Relaxed structures: InGa4Sb5

Films of InGa4Sb5 with (100) faces were cut to different thicknesses. Each has the bulk's composition, and bare surfaces. Indices refer to the conventional cell of the ordered crystal (Imm2). On the cubic axes of the simpler crystal in which Ga and In aren't told apart, (100) is of the type {110}. The in-plane lattice was held at the bulk's, and all atoms relaxed.

The (100) surface of InGa4Sb5 (Imm2), 4.4 Å film, relaxed in r2SCAN (VASP):
20
Lattice="6.215 0 0 0 21.9903 0 0 0 15.191" pbc="T T F"
Sb 4.467 8.662 6.101
Sb 4.467 13.328 6.101
Sb 4.253 0 6.254
Sb 4.463 4.34 6.296
Sb 4.463 17.651 6.296
Ga 3.377 6.549 7.25
In 3.332 10.995 7.206
Ga 3.377 15.442 7.25
Ga 3.322 2.21 7.38
Ga 3.322 19.78 7.38
Ga 0.215 8.785 7.811
Ga 0.215 13.205 7.811
Ga 0.27 4.447 7.941
Ga 0.27 17.544 7.941
In 0.225 0 7.985
Sb 1.356 6.656 8.895
Sb 1.145 10.995 8.937
Sb 1.356 15.335 8.895
Sb 1.359 2.333 9.089
Sb 1.359 19.657 9.089

The (100) surface of InGa4Sb5 (Imm2), 4.4 Å film, relaxed in PBEsol (GPAW):
20
Lattice="6.1828 0 0 0 21.8896 0 0 0 15.191" pbc="T T F"
Sb 4.434 8.629 6.11
Sb 4.434 13.26 6.11
Sb 4.235 0 6.245
Sb 4.434 4.321 6.285
Sb 4.434 17.569 6.285
In 3.322 10.945 7.23
Ga 3.363 6.516 7.264
Ga 3.363 15.373 7.264
Ga 3.312 2.197 7.383
Ga 3.312 19.692 7.383
Ga 0.22 8.748 7.808
Ga 0.22 13.142 7.808
Ga 0.272 4.429 7.927
Ga 0.272 17.461 7.927
In 0.231 0 7.961
Sb 1.343 6.624 8.906
Sb 1.144 10.945 8.946
Sb 1.343 15.265 8.906
Sb 1.342 2.315 9.081
Sb 1.342 19.574 9.081

The (100) surface of InGa4Sb5 (Imm2), 6.6 Å film, relaxed in r2SCAN (VASP):
30
Lattice="6.215 0 0 0 21.9903 0 0 0 17.3819" pbc="T T F"
Sb 4.527 0 6.116
Sb 4.766 8.642 6.239
Sb 4.766 13.349 6.239
Sb 4.72 4.348 6.284
Sb 4.72 17.643 6.284
Ga 3.325 2.195 6.933
Ga 3.368 6.518 6.944
In 3.328 10.995 6.854
Ga 3.368 15.473 6.944
Ga 3.325 19.796 6.933
In 5.839 0 8.691
Sb 1.341 2.282 8.691
Ga 5.946 4.441 8.691
Sb 1.36 6.595 8.691
Ga 5.905 8.729 8.691
Sb 1.165 10.995 8.691
Ga 5.905 13.261 8.691
Sb 1.36 15.396 8.691
Ga 5.946 17.549 8.691
Sb 1.341 19.708 8.691
Ga 3.325 2.195 10.449
Ga 3.368 6.518 10.438
Ga 3.368 15.473 10.438
Ga 3.325 19.796 10.449
In 3.328 10.995 10.528
Sb 4.72 4.348 11.098
Sb 4.766 8.642 11.143
Sb 4.766 13.349 11.143
Sb 4.72 17.643 11.098
Sb 4.527 0 11.266

The (100) surface of InGa4Sb5 (Imm2), 6.6 Å film, relaxed in PBEsol (GPAW):
30
Lattice="6.1828 0 0 0 21.8896 0 0 0 17.3819" pbc="T T F"
Sb 4.494 0 6.114
Sb 4.758 8.612 6.242
Sb 4.758 13.278 6.242
Sb 4.705 4.322 6.297
Sb 4.705 17.567 6.297
In 3.328 10.945 6.884
Ga 3.308 2.18 6.975
Ga 3.371 6.493 6.972
Ga 3.371 15.396 6.972
Ga 3.308 19.709 6.975
In 5.74 0 8.691
Sb 1.301 2.261 8.691
Ga 5.893 4.434 8.691
Sb 1.354 6.567 8.691
Ga 5.859 8.687 8.691
Sb 1.164 10.945 8.691
Ga 5.859 13.202 8.691
Sb 1.354 15.323 8.691
Ga 5.893 17.455 8.691
Sb 1.301 19.628 8.691
Ga 3.308 2.18 10.407
Ga 3.371 6.493 10.41
Ga 3.371 15.396 10.41
Ga 3.308 19.709 10.407
In 3.328 10.945 10.498
Sb 4.705 4.322 11.085
Sb 4.758 8.612 11.139
Sb 4.758 13.278 11.139
Sb 4.705 17.567 11.085
Sb 4.494 0 11.268

The (100) surface of InGa4Sb5 (Imm2), 8.8 Å film, relaxed in r2SCAN (VASP):
40
Lattice="6.215 0 0 0 21.9903 0 0 0 19.5729" pbc="T T F"
Sb 4.51 0 6.115
Sb 4.754 8.62 6.147
Sb 4.754 13.37 6.147
Sb 4.732 4.343 6.284
Sb 4.732 17.647 6.284
In 3.417 10.995 6.889
Ga 3.426 6.516 7.025
Ga 3.426 15.475 7.025
Ga 3.4 2.197 7.069
Ga 3.4 19.793 7.069
Ga 6.026 8.743 8.498
Ga 6.026 13.247 8.498
In 5.99 0 8.563
Ga 6.069 4.437 8.607
Ga 6.069 17.553 8.607
Sb 1.424 6.606 8.74
Sb 1.242 10.995 8.657
Sb 1.424 15.384 8.74
Sb 1.435 2.293 8.819
Sb 1.435 19.698 8.819
Sb 4.531 4.389 10.832
Sb 4.543 8.702 10.754
Sb 4.543 13.288 10.754
Sb 4.531 17.601 10.832
Sb 4.349 0 10.916
Ga 2.961 6.558 10.966
In 2.883 10.995 11.01
Ga 2.961 15.433 10.966
Ga 2.918 2.252 11.075
Ga 2.918 19.738 11.075
Ga 0.318 4.48 12.548
Ga 0.293 8.798 12.504
Ga 0.293 13.192 12.504
Ga 0.318 17.511 12.548
In 0.309 0 12.684
Sb 1.624 6.652 13.289
Sb 1.624 15.338 13.289
Sb 1.646 2.375 13.426
Sb 1.646 19.615 13.426
Sb 1.403 10.995 13.458

The (100) surface of InGa4Sb5 (Imm2), 8.8 Å film, relaxed in PBEsol (GPAW):
40
Lattice="6.1828 0 0 0 21.8896 0 0 0 19.5729" pbc="T T F"
Sb 4.499 0 6.121
Sb 4.726 8.593 6.165
Sb 4.726 13.296 6.165
Sb 4.705 4.329 6.284
Sb 4.705 17.56 6.284
In 3.413 10.945 6.956
Ga 3.397 2.185 7.094
Ga 3.419 6.493 7.064
Ga 3.419 15.396 7.064
Ga 3.397 19.704 7.094
Ga 5.987 8.701 8.508
Ga 5.987 13.188 8.508
In 5.953 0 8.558
Ga 6.03 4.42 8.595
Ga 6.03 17.47 8.595
Sb 1.232 10.945 8.684
Sb 1.419 2.278 8.821
Sb 1.413 6.577 8.764
Sb 1.413 15.313 8.764
Sb 1.419 19.612 8.821
Sb 4.504 4.368 10.809
Sb 4.51 8.667 10.751
Sb 4.51 13.223 10.751
Sb 4.504 17.522 10.809
Sb 4.323 0 10.889
Ga 2.939 6.525 10.978
In 2.861 10.945 11.015
Ga 2.939 15.365 10.978
Ga 2.895 2.243 11.065
Ga 2.895 19.646 11.065
Ga 0.328 4.452 12.509
Ga 0.305 8.76 12.479
Ga 0.305 13.13 12.479
Ga 0.328 17.438 12.509
In 0.322 0 12.617
Sb 1.613 6.616 13.289
Sb 1.613 15.274 13.289
Sb 1.634 2.352 13.408
Sb 1.634 19.538 13.408
Sb 1.407 10.945 13.452
